Relaxed structures: PtPdTe2Se2

Hydrostatic pressure was applied to PtPdTe2Se2. The atoms and the lattice relaxed at each pressure.

PtPdTe2Se2 (Pm), at 0.5 GPa, relaxed in PBE (VASP):
{"group": "Pm", "cell": {"a": 5.05, "b": 3.951, "c": 6.852, "beta": 90.31}, "sites": [["Pd", "1a", 0.0111, 0, 0.8324], ["Pt", "1b", 0.0073, 0.5, 0.334], ["Se", "1a", 0.2629, 0, 0.1746], ["Se", "1b", 0.2538, 0.5, 0.6642], ["Te", "1a", 0.7276, 0, 0.4953], ["Te", "1b", 0.7373, 0.5, 0.9996]]}

PtPdTe2Se2 (Pm), at 1 GPa, relaxed in PBE (VASP):
{"group": "Pm", "cell": {"a": 5.019, "b": 3.946, "c": 6.841, "beta": 90.26}, "sites": [["Pd", "1a", 0.0112, 0, 0.8325], ["Pt", "1b", 0.0074, 0.5, 0.3339], ["Se", "1a", 0.2643, 0, 0.1741], ["Se", "1b", 0.2556, 0.5, 0.6642], ["Te", "1a", 0.726, 0, 0.4957], ["Te", "1b", 0.7354, 0.5, 0.9996]]}

PtPdTe2Se2 (Pm), at 1.5 GPa, relaxed in PBE (VASP):
{"group": "Pm", "cell": {"a": 4.992, "b": 3.94, "c": 6.831, "beta": 90.21}, "sites": [["Pd", "1a", 0.0113, 0, 0.8326], ["Pt", "1b", 0.0075, 0.5, 0.3339], ["Se", "1a", 0.2656, 0, 0.1736], ["Se", "1b", 0.2572, 0.5, 0.6642], ["Te", "1a", 0.7247, 0, 0.4961], ["Te", "1b", 0.7337, 0.5, 0.9997]]}
